RbPbIClBr (Pmmm)

RbPbIClBr was built from CsPbCl2Br (P4/mmm; itself made from CsPbI2Br by substitution) by replacing 50% of the Cl by I in an ordered pattern, then replacing Cs by Rb.

The geometry is from PBEsol (ABINIT, 37 Ha cutoff) under symmetry constraints. Single-point runs followed with the hybrid HSE06@PBE (GPAW). Values from the machine-learned potential PET-MAD-S 1.6 follow a separate relaxation.

Computing times, on virtual CPUs of a shared server
Method | k-points | One run
PBEsol (ABINIT) | 4×4×4 | not given
r2SCAN+D3(BJ) (GPAW) | 4×4×4 | 2.6 min on 2 CPUs
HSE06@PBE (GPAW) | 3×2×2 | 34 s on 2 CPUs
PET-MAD-S 1.6 | n/a | under 1 s on 1 CPU
One run is the wall time to compute the 5-atom cell from scratch, at fixed geometry with those k-points, plus any analysis of its bands, orbitals and charges, which differs between methods.

A machine-learned potential finds that this structure, once disturbed, distorts and gains at least 48 meV per atom. The HSE06@PBE k-mesh misses a band edge, which was reached by a step of 0.50 eV along the PBEsol bands. Spin-orbit coupling is left out of the properties listed below, though the crystal holds I and Pb. The formation energy's elemental references include the Br2 molecule and the I2 molecule.

Property | Method and value
Band gap (eV) | PBEsol gives 1.24, HSE06@PBE gives 1.86
Formation energy (eV/atom) | PBEsol gives −1.306, PET-MAD-S 1.6 gives −1.495
Volume per atom (Å³) | PBEsol gives 41.42, PET-MAD-S 1.6 gives 42.39
Bulk modulus (GPa) | PET-MAD-S 1.6 gives 20

In PBEsol the gap is direct; the valence edge is mainly Pb s, Br p and I p; the conduction edge is mainly Pb p.

At 0 K, LDA in the program VASP finds it unstable, with imaginary vibration at the zone centre (down to 58i cm⁻¹).

{"space_group": "Pmmm (No. 47)", "abc_angstrom": [5.583, 5.883, 6.304], "angles": [90, 90, 90], "sites": [["I", "1c", 0, 0, 0.5], ["Cl", "1b", 0.5, 0, 0], ["Br", "1e", 0, 0.5, 0], ["Rb", "1h", 0.5, 0.5, 0.5], ["Pb", "1a", 0, 0, 0]]}